Crystal record: CdHg3S2Se2 (P3m1)

CdHg3S2Se2 was derived from CdZn3S2Se2 (P3m1; itself made from ZnS by substitution) by replacing Zn by Hg.

We optimised the atoms and lattice with plane-wave PBEsol in VASP, keeping the symmetry. For comparison we relaxed it with the machine-learned potential PET-OMAD-S.

Computing times, on virtual CPUs of a shared server
Method | k-points | One run
PBEsol (VASP) | 7×7×2 | 2 min on 1 CPU
PET-OMAD-S | n/a | 1.6 s on 1 CPU
One run is the wall time to compute the 8-atom cell from scratch, at fixed geometry with those k-points, plus any analysis of its bands, orbitals and charges, which differs between methods.

The formation energy's elemental references include the S8 molecule.

The crystal is trigonal (P3m1). Its primitive cell in extended XYZ format, in Å:
8
Lattice="2.1225 -3.6762 0 -4.2449 0 0 0 0 -13.8746" pbc="T T T"
S -2.122 -1.225 -11.248
S -2.122 -1.225 -4.336
Hg -2.122 -1.225 -13.795
Hg 0 -2.451 -10.463
Hg 0 -2.451 -3.563
Se 0 -2.451 -7.797
Se 0 -2.451 -0.894
Cd -2.122 -1.225 -6.871

Cd has 1 S at 2.54 and 3 Se at 2.62 Å.

Formation energy (eV/atom): PBEsol gives −0.272, PET-OMAD-S gives −0.284
Volume per atom (Å³): PBEsol gives 27.06, PET-OMAD-S gives 26.86
Bulk modulus (GPa): PET-OMAD-S gives 53

It has no band gap in PBEsol.

At 0 K, PET-OMAD-S finds no imaginary vibration in a supercell of 32 atoms.